Relaxed structures: WTiSiGe

In WTiSiGe, every Ti atom was replaced by V, Zr or Nb. Each began in the structure of WTiSiGe, and the atoms and the lattice relaxed within its symmetry.

WTiSiGe (Pmm2), relaxed in r2SCAN:
{"group": "Pmm2", "cell": {"a": 3.149, "b": 7.885, "c": 4.896}, "sites": [["Ge", "2h", 0.5, 0.255, 0.1226], ["Si", "2g", 0, 0.2429, 0.6243], ["Ti", "1a", 0, 0, 0.981], ["Ti", "1d", 0.5, 0.5, 0.4813], ["W", "1b", 0, 0.5, 0.9657], ["W", "1c", 0.5, 0, 0.4841]]}

WTiSiGe (Pmm2), relaxed in PBEsol:
{"group": "Pmm2", "cell": {"a": 3.109, "b": 7.91, "c": 4.863}, "sites": [["Ge", "2h", 0.5, 0.2541, 0.1237], ["Si", "2g", 0, 0.2439, 0.6249], ["Ti", "1a", 0, 0, 0.9803], ["Ti", "1d", 0.5, 0.5, 0.4797], ["W", "1b", 0, 0.5, 0.9656], ["W", "1c", 0.5, 0, 0.4833]]}

WVSiGe (Pmm2), relaxed in PBEsol:
{"group": "Pmm2", "cell": {"a": 3.002, "b": 7.586, "c": 5.022}, "sites": [["Ge", "2h", 0.5, 0.2482, 0.1311], ["Si", "2g", 0, 0.2505, 0.6312], ["V", "1a", 0, 0, 0.9666], ["V", "1d", 0.5, 0.5, 0.4715], ["W", "1b", 0, 0.5, 0.9644], ["W", "1c", 0.5, 0, 0.4789]]}

WZrSiGe (Pmm2), relaxed in r2SCAN:
{"group": "Pmm2", "cell": {"a": 3.315, "b": 7.851, "c": 5.246}, "sites": [["Ge", "2h", 0.5, 0.2655, 0.1152], ["Si", "2g", 0, 0.2323, 0.6193], ["W", "1b", 0, 0.5, 0.9682], ["W", "1c", 0.5, 0, 0.4864], ["Zr", "1a", 0, 0, 0.9916], ["Zr", "1d", 0.5, 0.5, 0.4908]]}

WZrSiGe (Pmm2), relaxed in PBEsol:
{"group": "Pmm2", "cell": {"a": 3.239, "b": 8.03, "c": 5.103}, "sites": [["Ge", "2h", 0.5, 0.2625, 0.115], ["Si", "2g", 0, 0.2356, 0.6186], ["W", "1b", 0, 0.5, 0.9709], ["W", "1c", 0.5, 0, 0.4877], ["Zr", "1a", 0, 0, 0.9913], ["Zr", "1d", 0.5, 0.5, 0.4888]]}

WNbSiGe (Pmm2), relaxed in r2SCAN:
{"group": "Pmm2", "cell": {"a": 3.139, "b": 7.447, "c": 5.468}, "sites": [["Ge", "2h", 0.5, 0.2555, 0.1338], ["Nb", "1a", 0, 0, 0.9653], ["Nb", "1d", 0.5, 0.5, 0.4721], ["Si", "2g", 0, 0.2434, 0.6338], ["W", "1b", 0, 0.5, 0.9596], ["W", "1c", 0.5, 0, 0.4737]]}

WNbSiGe (Pmm2), relaxed in PBEsol:
{"group": "Pmm2", "cell": {"a": 3.091, "b": 7.544, "c": 5.373}, "sites": [["Ge", "2h", 0.5, 0.2545, 0.1338], ["Nb", "1a", 0, 0, 0.9659], ["Nb", "1d", 0.5, 0.5, 0.4715], ["Si", "2g", 0, 0.2445, 0.6338], ["W", "1b", 0, 0.5, 0.9602], ["W", "1c", 0.5, 0, 0.4732]]}

WVSiGe (Pmm2), held on the lattice of WTiSiGe, relaxed in r2SCAN:
{"group": "Pmm2", "cell": {"a": 3.149, "b": 7.885, "c": 4.896}, "sites": [["Ge", "2h", 0.5, 0.2502, 0.1274], ["Si", "2g", 0, 0.2481, 0.6286], ["V", "1a", 0, 0, 0.9696], ["V", "1d", 0.5, 0.5, 0.4764], ["W", "1b", 0, 0.5, 0.9652], ["W", "1c", 0.5, 0, 0.4828]]}

WVSiGe (Pmm2), held on the lattice of WTiSiGe, relaxed in PBEsol:
{"group": "Pmm2", "cell": {"a": 3.109, "b": 7.91, "c": 4.863}, "sites": [["Ge", "2h", 0.5, 0.2496, 0.1279], ["Si", "2g", 0, 0.2488, 0.6283], ["V", "1a", 0, 0, 0.9703], ["V", "1d", 0.5, 0.5, 0.4751], ["W", "1b", 0, 0.5, 0.9657], ["W", "1c", 0.5, 0, 0.4825]]}
